Relaxed structures: W2MoSi6

A uniaxial stress strained W2MoSi6 along [001]. Positive strain is tensile. Indices refer to the conventional cell of the ordered crystal (C222). On the hexagonal axes of the simpler crystal in which Mo and W aren't told apart, [001] is of the type <0001>. The atoms and the rest of the lattice relaxed, so that the only stress is the imposed one.

W2MoSi6 (C222), -1% uniaxial strain along [001], relaxed in PBE (VASP):
{"group": "C222", "cell": {"a": 4.626, "b": 8.021, "c": 6.566}, "sites": [["Mo", "2c", 0, 0.5, 0.5], ["Si", "4h", 0, 0.1628, 0.5], ["Si", "8l", 0.2463, 0.0817, 0.1674], ["W", "4k", 0.25, 0.25, 0.8331]]}

W2MoSi6 (C222), -0.5% uniaxial strain along [001], relaxed in PBE (VASP):
{"group": "C222", "cell": {"a": 4.619, "b": 8.009, "c": 6.599}, "sites": [["Mo", "2c", 0, 0.5, 0.5], ["Si", "4h", 0, 0.1628, 0.5], ["Si", "8l", 0.2464, 0.0817, 0.1674], ["W", "4k", 0.25, 0.25, 0.8331]]}

W2MoSi6 (C222), +0.5% uniaxial strain along [001], relaxed in PBE (VASP):
{"group": "C222", "cell": {"a": 4.607, "b": 7.987, "c": 6.665}, "sites": [["Mo", "2c", 0, 0.5, 0.5], ["Si", "4h", 0, 0.163, 0.5], ["Si", "8l", 0.2466, 0.0818, 0.1673], ["W", "4k", 0.25, 0.25, 0.833]]}

W2MoSi6 (C222), +1% uniaxial strain along [001], relaxed in PBE (VASP):
{"group": "C222", "cell": {"a": 4.601, "b": 7.976, "c": 6.698}, "sites": [["Mo", "2c", 0, 0.5, 0.5], ["Si", "4h", 0, 0.1631, 0.5], ["Si", "8l", 0.2467, 0.0819, 0.1673], ["W", "4k", 0.25, 0.25, 0.833]]}

W2MoSi6 (C222), +1% uniaxial strain along [001], other dimensions held, relaxed in PBE (VASP):
{"group": "C222", "cell": {"a": 4.613, "b": 7.998, "c": 6.698}, "sites": [["Mo", "2c", 0, 0.5, 0.5], ["Si", "4h", 0, 0.1631, 0.5], ["Si", "8l", 0.2467, 0.0819, 0.1673], ["W", "4k", 0.25, 0.25, 0.833]]}
